Relaxed structures: IrCo2Ga3

Films of IrCo2Ga3 with (110) faces were cut to different thicknesses. Each has the bulk's composition, and bare surfaces. The in-plane lattice was held at the bulk's, and all atoms relaxed.

The (110) surface of IrCo2Ga3 (P4/mmm), 4.1 Å film, spin-polarized, relaxed in PBEsol:
12
Lattice="8.6008 0 0 0 4.1353 0 0 0 15.0677" pbc="T T F"
Ga 1.45 0 6.275
Ga 4.3 0 6.321
Ga 7.151 0 6.275
Ir 0 2.068 6.552
Co 2.895 2.068 6.743
Co 5.706 2.068 6.743
Co 2.895 0 8.325
Co 5.706 0 8.325
Ir 0 0 8.516
Ga 4.3 2.068 8.747
Ga 1.45 2.068 8.793
Ga 7.151 2.068 8.793

The (110) surface of IrCo2Ga3 (P4/mmm), 6.2 Å film, spin-polarized, relaxed in PBEsol:
18
Lattice="8.6008 0 0 0 4.1353 0 0 0 17.1354" pbc="T T F"
Ga 1.517 0 6.322
Ga 7.084 0 6.322
Ga 4.3 0 6.428
Ir 0 2.068 6.567
Co 2.92 2.068 6.635
Co 5.681 2.068 6.635
Ir 0 0 8.568
Co 2.903 0 8.568
Co 5.698 0 8.568
Ga 1.536 2.068 8.568
Ga 4.3 2.068 8.568
Ga 7.065 2.068 8.568
Co 2.92 2.068 10.501
Co 5.681 2.068 10.501
Ir 0 2.068 10.569
Ga 4.3 0 10.707
Ga 1.517 0 10.813
Ga 7.084 0 10.813

The (110) surface of IrCo2Ga3 (P4/mmm), 8.3 Å film, spin-polarized, relaxed in PBEsol:
24
Lattice="8.6008 0 0 0 4.1353 0 0 0 19.203" pbc="T T F"
Ga 1.526 0 6.299
Ga 7.075 0 6.299
Ga 4.3 0 6.397
Ir 0 2.068 6.567
Co 2.935 2.068 6.651
Co 5.666 2.068 6.651
Ir 0 0 8.597
Co 2.911 0 8.591
Co 5.69 0 8.591
Ga 1.548 2.068 8.565
Ga 4.3 2.068 8.604
Ga 7.052 2.068 8.565
Ga 1.548 0 10.638
Ga 4.3 0 10.599
Ga 7.052 0 10.638
Ir 0 2.068 10.606
Co 2.911 2.068 10.612
Co 5.69 2.068 10.612
Ir 0 0 12.636
Co 2.935 0 12.552
Co 5.666 0 12.552
Ga 4.3 2.068 12.806
Ga 1.526 2.068 12.904
Ga 7.075 2.068 12.904
